Relaxed structures: Nb2Os3Sn2

A uniaxial stress strained Nb2Os3Sn2 along [0001]. Positive strain is tensile. The atoms and the rest of the lattice relaxed, so that the only stress is the imposed one.

Nb2Os3Sn2 (R3m), relaxed in PBEsol (VASP):
{"group": "R3m", "cell": {"a": 4.445, "c": 21.559}, "sites": [["Nb", "3a", 0, 0, 0.5076], ["Nb", "3a", 0, 0, 0.9998], ["Os", "3a", 0, 0, 0.1285], ["Os", "3a", 0, 0, 0.3813], ["Os", "3a", 0, 0, 0.8765], ["Sn", "3a", 0, 0, 0.2583], ["Sn", "3a", 0, 0, 0.7449]]}

Nb2Os3Sn2 (R3m), relaxed in SCAN+rVV10 (VASP):
{"group": "R3m", "cell": {"a": 4.436, "c": 21.526}, "sites": [["Nb", "3a", 0, 0, 0], ["Nb", "3a", 0, 0, 0.4926], ["Os", "3a", 0, 0, 0.1235], ["Os", "3a", 0, 0, 0.619], ["Os", "3a", 0, 0, 0.8715], ["Sn", "3a", 0, 0, 0.2545], ["Sn", "3a", 0, 0, 0.742]]}

Nb2Os3Sn2 (R3m), -1% uniaxial strain along [0001], relaxed in r2SCAN (VASP):
{"group": "R3m", "cell": {"a": 4.479, "c": 21.478}, "sites": [["Nb", "3a", 0, 0, 0.5076], ["Nb", "3a", 0, 0, 0.9998], ["Os", "3a", 0, 0, 0.1285], ["Os", "3a", 0, 0, 0.3813], ["Os", "3a", 0, 0, 0.8767], ["Sn", "3a", 0, 0, 0.2578], ["Sn", "3a", 0, 0, 0.7451]]}

Nb2Os3Sn2 (R3m), -1% uniaxial strain along [0001], relaxed in PBEsol (VASP):
{"group": "R3m", "cell": {"a": 4.458, "c": 21.343}, "sites": [["Nb", "3a", 0, 0, 0.0002], ["Nb", "3a", 0, 0, 0.4919], ["Os", "3a", 0, 0, 0.1237], ["Os", "3a", 0, 0, 0.6183], ["Os", "3a", 0, 0, 0.8715], ["Sn", "3a", 0, 0, 0.2556], ["Sn", "3a", 0, 0, 0.7419]]}

Nb2Os3Sn2 (R3m), -2% uniaxial strain along [0001], relaxed in r2SCAN (VASP):
{"group": "R3m", "cell": {"a": 4.492, "c": 21.261}, "sites": [["Nb", "3a", 0, 0, 0.5081], ["Nb", "3a", 0, 0, 0.9998], ["Os", "3a", 0, 0, 0.1285], ["Os", "3a", 0, 0, 0.3816], ["Os", "3a", 0, 0, 0.8765], ["Sn", "3a", 0, 0, 0.2577], ["Sn", "3a", 0, 0, 0.7446]]}

Nb2Os3Sn2 (R3m), -2% uniaxial strain along [0001], relaxed in PBEsol (VASP):
{"group": "R3m", "cell": {"a": 4.471, "c": 21.127}, "sites": [["Nb", "3a", 0, 0, 0.5086], ["Nb", "3a", 0, 0, 0.9998], ["Os", "3a", 0, 0, 0.1285], ["Os", "3a", 0, 0, 0.382], ["Os", "3a", 0, 0, 0.8761], ["Sn", "3a", 0, 0, 0.258], ["Sn", "3a", 0, 0, 0.7438]]}

Nb2Os3Sn2 (R3m), -3% uniaxial strain along [0001], relaxed in r2SCAN (VASP):
{"group": "R3m", "cell": {"a": 4.505, "c": 21.045}, "sites": [["Nb", "3a", 0, 0, 0.0002], ["Nb", "3a", 0, 0, 0.4914], ["Os", "3a", 0, 0, 0.1237], ["Os", "3a", 0, 0, 0.618], ["Os", "3a", 0, 0, 0.8715], ["Sn", "3a", 0, 0, 0.2559], ["Sn", "3a", 0, 0, 0.7424]]}

Nb2Os3Sn2 (R3m), -3% uniaxial strain along [0001], relaxed in PBEsol (VASP):
{"group": "R3m", "cell": {"a": 4.485, "c": 20.912}, "sites": [["Nb", "3a", 0, 0, 0.0001], ["Nb", "3a", 0, 0, 0.4907], ["Os", "3a", 0, 0, 0.1242], ["Os", "3a", 0, 0, 0.6176], ["Os", "3a", 0, 0, 0.8715], ["Sn", "3a", 0, 0, 0.2568], ["Sn", "3a", 0, 0, 0.7421]]}

Nb2Os3Sn2 (R3m), -3% uniaxial strain along [0001], relaxed in SCAN+rVV10 (VASP):
{"group": "R3m", "cell": {"a": 4.474, "c": 20.88}, "sites": [["Nb", "3a", 0, 0, 0], ["Nb", "3a", 0, 0, 0.4912], ["Os", "3a", 0, 0, 0.124], ["Os", "3a", 0, 0, 0.618], ["Os", "3a", 0, 0, 0.8715], ["Sn", "3a", 0, 0, 0.256], ["Sn", "3a", 0, 0, 0.7424]]}

Nb2Os3Sn2 (R3m), -3% uniaxial strain along [0001], other dimensions held, relaxed in r2SCAN (VASP):
{"group": "R3m", "cell": {"a": 4.467, "c": 21.045}, "sites": [["Nb", "3a", 0, 0, 0.0003], ["Nb", "3a", 0, 0, 0.4913], ["Os", "3a", 0, 0, 0.1237], ["Os", "3a", 0, 0, 0.6182], ["Os", "3a", 0, 0, 0.8715], ["Sn", "3a", 0, 0, 0.2559], ["Sn", "3a", 0, 0, 0.7422]]}

Nb2Os3Sn2 (R3m), -3% uniaxial strain along [0001], other dimensions held, relaxed in PBEsol (VASP):
{"group": "R3m", "cell": {"a": 4.445, "c": 20.912}, "sites": [["Nb", "3a", 0, 0, 0.0003], ["Nb", "3a", 0, 0, 0.4906], ["Os", "3a", 0, 0, 0.1242], ["Os", "3a", 0, 0, 0.6178], ["Os", "3a", 0, 0, 0.8715], ["Sn", "3a", 0, 0, 0.2568], ["Sn", "3a", 0, 0, 0.7419]]}
